Relaxed structures: MgZnO2

Films of MgZnO2 with (010) faces were cut to different thicknesses. Each has the bulk's composition, and bare surfaces. Indices refer to the conventional cell of the ordered crystal (Cm). On the hexagonal axes of the simpler crystal in which Mg and Zn aren't told apart, (010) is of the type {11-20}. The in-plane lattice was held at the bulk's, and all atoms relaxed.

The (010) surface of MgZnO2 (Cm), 5.0 Å film, relaxed in PBE (VASP):
24
Lattice="10.4702 0 0 -0.0437 5.6769 0 0 0 16.3034" pbc="T T F"
O 4.612 0.988 6.517
O 9.756 0.961 6.506
O 1.87 4.681 6.53
O 7.197 4.725 6.496
Mg 7.871 0.873 6.631
Mg -0.017 4.882 6.619
Zn 2.74 0.681 6.696
Zn 5.326 4.923 6.72
O 1.984 1.842 8.152
O 7.147 1.884 8.152
Zn 10.414 1.868 8.152
Mg 5.166 1.967 8.152
Mg 2.501 3.738 8.152
O 4.505 3.815 8.152
Zn 7.817 3.776 8.152
O 9.823 3.806 8.152
Zn 2.74 0.681 9.607
Zn 5.326 4.923 9.584
Mg 7.871 0.873 9.672
Mg -0.017 4.882 9.684
O 4.612 0.988 9.787
O 9.756 0.961 9.797
O 1.87 4.681 9.773
O 7.197 4.725 9.808

The (010) surface of MgZnO2 (Cm), 6.6 Å film, relaxed in PBE (VASP):
32
Lattice="10.4702 0 0 -0.0437 5.6769 0 0 0 17.9551" pbc="T T F"
O 4.645 0.963 6.549
O 9.733 0.963 6.462
O 1.874 4.726 6.515
O 7.196 4.707 6.512
Mg -0.012 4.902 6.602
Zn 2.771 0.71 6.726
Mg 7.853 0.85 6.666
Zn 5.334 4.894 6.829
Zn 10.428 1.904 8.016
O 1.981 1.873 8.135
Zn 7.819 3.745 8.114
Mg 2.532 3.772 8.085
O 9.835 3.821 8.119
Mg 5.19 1.938 8.159
O 7.17 1.859 8.182
O 4.519 3.788 8.206
O 9.776 0.95 9.749
Zn 2.606 0.907 9.841
O 4.622 0.983 9.836
O 1.913 4.698 9.773
O 7.194 4.711 9.82
Mg 10.403 4.776 9.796
Mg 7.789 0.934 9.87
Zn 5.171 4.742 9.939
Zn 0.121 2.055 11.126
Zn 7.984 3.549 11.229
Mg 2.596 3.688 11.29
O 1.983 1.868 11.443
O 7.131 1.887 11.44
Mg 5.245 2.064 11.353
O 9.858 3.802 11.407
O 4.476 3.801 11.493

The (010) surface of MgZnO2 (Cm), 8.3 Å film, relaxed in PBE (VASP):
40
Lattice="10.4702 0 0 -0.0437 5.6769 0 0 0 19.6067" pbc="T T F"
O 4.635 0.968 6.52
O 9.754 0.959 6.498
O 1.877 4.71 6.532
O 7.208 4.723 6.496
Mg 7.871 0.866 6.648
Mg -0.008 4.89 6.625
Zn 2.764 0.699 6.719
Zn 5.341 4.905 6.772
O 1.991 1.865 8.138
Mg 5.185 1.938 8.135
Zn 10.431 1.879 8.09
Mg 2.528 3.764 8.113
Zn 7.825 3.771 8.119
O 9.835 3.803 8.135
O 7.168 1.883 8.154
O 4.524 3.792 8.159
Zn 2.576 0.89 9.803
O 9.82 0.946 9.803
O 4.613 0.993 9.803
Mg 7.829 0.982 9.803
O 1.928 4.665 9.803
O 7.203 4.742 9.803
Mg 10.403 4.73 9.803
Zn 5.179 4.761 9.803
O 4.524 3.792 11.447
O 1.991 1.865 11.469
Mg 5.185 1.938 11.472
O 7.168 1.883 11.453
Zn 10.431 1.879 11.517
Mg 2.528 3.764 11.493
Zn 7.825 3.771 11.488
O 9.835 3.803 11.472
Zn 5.341 4.905 12.835
Zn 2.764 0.699 12.888
Mg 7.871 0.866 12.959
Mg -0.008 4.89 12.982
O 4.635 0.968 13.087
O 9.754 0.959 13.109
O 1.877 4.71 13.074
O 7.208 4.723 13.111
